Relaxed structures: Pb8SSe6Te

One point defect at a time was put into Pb8SSe6Te: Se vacancy (site 2 of 2); Te-on-Pb antisite (next to 6 Se); Pb vacancy (next to 1 S and 5 Se). The perfect cell has 32 atoms. Its lattice was held, and the atoms relaxed.

A neutral Se vacancy (site 2 of 2) in Pb8SSe6Te (Cmmm), 32-atom cell, relaxed in r2SCAN:
31
Lattice="0 0 -8.7553 -8.762 0 0 -4.381 12.4035 0" pbc="T T T"
Se -6.575 3.115 -6.575
Se -2.187 3.115 -6.575
Pb -10.917 6.172 -6.596
Pb -6.607 6.172 -6.596
Se -10.948 9.289 -6.569
Se -6.576 9.289 -6.569
Pb -10.794 12.381 -6.569
Pb -6.73 12.381 -6.569
Pb -4.381 3.079 -4.378
Pb -8.762 3.186 -4.378
Se -4.381 6.129 -4.378
Se -8.762 6.258 -4.378
Pb -4.381 9.207 -4.378
Pb -8.762 9.349 -4.378
S -8.762 12.382 -4.378
Te -4.381 12.392 -4.378
Se -6.575 3.115 -2.18
Se -2.187 3.115 -2.18
Pb -10.917 6.172 -2.159
Pb -6.607 6.172 -2.159
Se -10.948 9.289 -2.186
Se -6.576 9.289 -2.186
Pb -10.794 12.381 -2.187
Pb -6.73 12.381 -2.187
Te -8.762 0.067 0
Pb -4.381 3.137 0
Pb -8.762 3.432 0
Se -4.381 6.092 0
Pb -8.762 9.331 0
Pb -4.381 9.312 0
S -8.762 12.2 0

A neutral Se vacancy (site 2 of 2) in Pb8SSe6Te (Cmmm), 32-atom cell, relaxed in PBEsol:
31
Lattice="0 0 -8.6496 -8.6514 0 0 -4.3257 12.2441 0" pbc="T T T"
Se -6.492 3.064 -6.496
Se -2.159 3.064 -6.496
Pb -10.785 6.105 -6.522
Pb -6.518 6.105 -6.522
Se -10.812 9.164 -6.492
Se -6.491 9.164 -6.492
Pb -10.653 12.229 -6.489
Pb -6.65 12.229 -6.489
Pb -4.326 3.01 -4.325
Pb -8.651 3.15 -4.325
Se -4.326 6.047 -4.325
Se -8.651 6.194 -4.325
Pb -4.326 9.086 -4.325
Pb -8.651 9.236 -4.325
S -8.651 12.235 -4.325
Te -4.326 12.238 -4.325
Se -6.492 3.064 -2.153
Se -2.159 3.064 -2.153
Se -10.812 9.164 -2.157
Se -6.491 9.164 -2.157
Pb -10.653 12.229 -2.161
Pb -6.65 12.229 -2.161
Pb -10.785 6.105 -2.128
Pb -6.518 6.105 -2.128
Te -8.651 0.106 0
Pb -4.326 3.025 0
Pb -8.651 3.36 0
Se -4.326 6.042 0
Pb -8.651 9.175 0
Pb -4.326 9.168 0
S -8.651 12.115 0

A neutral Te-on-Pb antisite (next to 6 Se) in Pb8SSe6Te (Cmmm), 32-atom cell, spin-polarized, relaxed in r2SCAN:
{"group": "P2/m", "cell": {"a": 8.762, "b": 8.755, "c": 13.154, "beta": 109.45}, "sites": [["Pb", "1c", 0, 0, 0.5], ["Pb", "1f", 0, 0.5, 0.5], ["Pb", "1g", 0.5, 0, 0.5], ["Pb", "2m", 0.2687, 0, 0.9999], ["Pb", "2n", 0.2677, 0.5, 0.9949], ["Pb", "4o", 0.1297, 0.2484, 0.2586], ["Pb", "4o", 0.3758, 0.2476, 0.7508], ["S", "2j", 0.5, 0.2514, 0], ["Se", "2m", 0.1302, 0, 0.7528], ["Se", "2m", 0.373, 0, 0.2512], ["Se", "2n", 0.13, 0.5, 0.7532], ["Se", "2n", 0.3808, 0.5, 0.2692], ["Se", "4o", 0.2432, 0.2417, 0.5057], ["Te", "1h", 0.5, 0.5, 0.5], ["Te", "2i", 0, 0.2509, 0]]}

A neutral Te-on-Pb antisite (next to 6 Se) in Pb8SSe6Te (Cmmm), 32-atom cell, spin-polarized, relaxed in PBEsol:
{"group": "P2/m", "cell": {"a": 8.651, "b": 8.65, "c": 12.986, "beta": 109.46}, "sites": [["Pb", "1c", 0, 0, 0.5], ["Pb", "1f", 0, 0.5, 0.5], ["Pb", "1g", 0.5, 0, 0.5], ["Pb", "2m", 0.2691, 0, 0.0007], ["Pb", "2n", 0.2694, 0.5, 0.9993], ["Pb", "4o", 0.1279, 0.2483, 0.2581], ["Pb", "4o", 0.3771, 0.2482, 0.7539], ["S", "2j", 0.5, 0.2509, 0], ["Se", "2m", 0.1276, 0, 0.7519], ["Se", "2m", 0.3734, 0, 0.2504], ["Se", "2n", 0.1287, 0.5, 0.7536], ["Se", "2n", 0.3811, 0.5, 0.2656], ["Se", "4o", 0.2504, 0.2481, 0.5064], ["Te", "1h", 0.5, 0.5, 0.5], ["Te", "2i", 0, 0.251, 0]]}

A neutral Pb vacancy (next to 1 S and 5 Se) in Pb8SSe6Te (Cmmm), 32-atom cell, relaxed in r2SCAN:
31
Lattice="0 0 -8.7553 -8.762 0 0 -4.381 12.4035 0" pbc="T T T"
Pb -6.387 0.056 -6.601
Pb -2.375 0.056 -6.601
Pb -6.555 6.134 -6.601
Pb -2.207 6.134 -6.601
Se -10.949 9.318 -6.553
Se -6.575 9.318 -6.553
Se -6.64 3.132 -6.483
Se -2.121 3.132 -6.483
Te -8.762 0.021 -4.378
S -4.381 0.035 -4.378
Pb -4.381 3.08 -4.378
Pb -8.762 3.162 -4.378
Se -4.381 6.173 -4.378
Se -8.762 6.253 -4.378
Pb -4.381 9.223 -4.378
Pb -8.762 9.296 -4.378
Se -6.64 3.132 -2.272
Se -2.121 3.132 -2.272
Pb -6.387 0.056 -2.154
Pb -2.375 0.056 -2.154
Pb -6.555 6.134 -2.154
Pb -2.207 6.134 -2.154
Se -10.949 9.318 -2.203
Se -6.575 9.318 -2.203
Te -8.762 0.019 0
Pb -8.762 3.184 0
Se -8.762 6.23 0
Se -4.381 6.195 0
Pb -4.381 9.143 0
Pb -8.762 9.377 0
S -8.762 12.249 0

A neutral Pb vacancy (next to 1 S and 5 Se) in Pb8SSe6Te (Cmmm), 32-atom cell, relaxed in PBEsol:
31
Lattice="0 0 -8.6496 -8.6514 0 0 -4.3257 12.2441 0" pbc="T T T"
Pb -6.305 0.069 -6.518
Pb -2.346 0.069 -6.518
Pb -6.474 6.067 -6.517
Pb -2.178 6.067 -6.517
Se -10.813 9.188 -6.477
Se -6.489 9.188 -6.477
Se -6.537 3.08 -6.427
Se -2.114 3.08 -6.427
Te -8.651 0.004 -4.325
S -4.326 0.025 -4.325
Pb -4.326 3.036 -4.325
Pb -8.651 3.135 -4.325
Se -4.326 6.076 -4.325
Se -8.651 6.191 -4.325
Pb -4.326 9.102 -4.325
Pb -8.651 9.203 -4.325
Se -6.537 3.08 -2.223
Se -2.114 3.08 -2.223
Se -10.813 9.188 -2.173
Se -6.489 9.188 -2.173
Pb -6.305 0.069 -2.131
Pb -2.346 0.069 -2.131
Pb -6.474 6.067 -2.132
Pb -2.178 6.067 -2.132
Te -8.651 0.005 0
Pb -8.651 3.142 0
Se -4.326 6.092 0
Se -8.651 6.156 0
Pb -4.326 9.02 0
Pb -8.651 9.258 0
S -8.651 12.103 0
